Relaxed structures: Mn2Fe3Co4Ni3

One point defect at a time was put into Mn2Fe3Co4Ni3: Ni-on-Fe antisite (next to 5 Co, 6 Fe and 1 Ni); Co vacancy (next to 5 Co, 4 Mn and 3 Ni). The perfect cell has 36 atoms. Its lattice was held, and the atoms relaxed.

Mn2Fe3Co4Ni3 (Cm), spin-polarized, relaxed in PBEsol (doubtful):
{"group": "Cm", "cell": {"a": 12.77, "b": 2.45, "c": 8.194, "beta": 100.17}, "sites": [["Co", "2a", 0.0816, 0.5, 0.2503], ["Co", "2a", 0.3349, 0.5, 0.5019], ["Co", "2a", 0.416, 0, 0.7489], ["Co", "2a", 0.4187, 0.5, 0.2531], ["Fe", "2a", 0.0003, 0, 0.0013], ["Fe", "2a", 0.1666, 0.5, 0.0002], ["Fe", "2a", 0.3344, 0, 0.0007], ["Mn", "2a", 0.1641, 0, 0.4973], ["Mn", "2a", 0.4999, 0, 0.4969], ["Ni", "2a", 0.0823, 0, 0.7492], ["Ni", "2a", 0.2505, 0, 0.2518], ["Ni", "2a", 0.2508, 0.5, 0.7483]]}

A neutral Ni-on-Fe antisite (next to 5 Co, 6 Fe and 1 Ni) in Mn2Fe3Co4Ni3 (Cm), 36-atom cell, spin-polarized, relaxed in PBEsol (doubtful):
36
Lattice="0 -7.3507 0 -6.3848 3.6753 0.0109 1.4325 0 -8.0681" pbc="T T T"
Fe -0.697 -3.675 -8.061
Ni 0.025 -4.899 -6.043
Ni -2.128 -3.675 -6.032
Co -4.24 -2.454 -6.031
Ni 0.025 -2.451 -6.043
Ni -2.13 -1.228 -6.032
Co -4.24 0 -6.028
Ni 0.022 0 -6.05
Ni -2.13 1.228 -6.032
Co -4.24 2.454 -6.031
Mn 0.711 -6.113 -4.012
Mn -1.385 -4.897 -4.01
Co -3.561 -3.675 -4.042
Mn -1.385 -2.453 -4.01
Co -3.555 -1.229 -4.041
Mn 0.711 -1.237 -4.012
Mn -5.672 0 -3.994
Mn -1.379 0 -4.017
Co -3.555 1.229 -4.041
Co -0.685 -6.132 -2.018
Ni -2.835 -4.901 -2.027
Co -4.988 -3.675 -2.021
Co -0.678 -3.675 -2.02
Ni -2.835 -2.45 -2.027
Co -4.979 -1.226 -2.036
Co -0.685 -1.219 -2.018
Ni -2.837 0 -2.027
Co -4.979 1.226 -2.036
Fe 0 -4.909 -0.012
Fe -4.274 -2.453 0.001
Fe 0 -2.441 -0.012
Fe -2.13 -1.226 0.003
Fe -4.265 0 -0.001
Ni -0.005 0 -0.006
Fe -2.13 1.226 0.003
Fe -4.274 2.453 0.001

A neutral Co vacancy (next to 5 Co, 4 Mn and 3 Ni) in Mn2Fe3Co4Ni3 (Cm), 36-atom cell, spin-polarized, relaxed in PBEsol (doubtful):
35
Lattice="0 -7.3507 0 -6.3848 3.6753 0.0109 1.4325 0 -8.0681" pbc="T T T"
Fe -4.951 1.229 -8.056
Fe -4.951 3.672 -8.056
Fe -2.84 2.45 -8.048
Ni 0.043 -4.9 -6.049
Ni -2.121 -3.665 -6.034
Co -4.23 -2.438 -5.998
Ni 0.02 -2.445 -6.048
Ni -2.148 -1.225 -6.019
Co -4.23 -0.012 -5.998
Ni 0.02 -0.005 -6.048
Ni -2.121 1.214 -6.034
Co -4.224 2.45 -6.02
Mn 0.697 -6.183 -4.017
Mn -1.372 -4.9 -4.007
Co -3.53 -3.668 -4.033
Mn 0.697 -3.617 -4.017
Mn -1.435 -2.419 -4.016
Mn -1.435 -0.031 -4.016
Co -3.53 1.218 -4.033
Mn -5.639 2.45 -3.99
Ni -2.855 -2.433 -2.057
Ni -2.855 -0.017 -2.057
Co -0.682 -6.138 -2.013
Ni -2.832 -4.9 -2.022
Co -4.964 -3.66 -2.016
Co -0.682 -3.663 -2.013
Co -4.994 -1.225 -2.039
Co -0.696 -1.225 -2.045
Co -4.964 1.21 -2.016
Fe 0.003 -4.9 -0.021
Fe -2.132 -3.671 -0.013
Fe -4.272 -2.451 -0.007
Fe -2.126 -1.225 -0.008
Fe -4.272 0.001 -0.007
Fe -2.132 1.221 -0.013
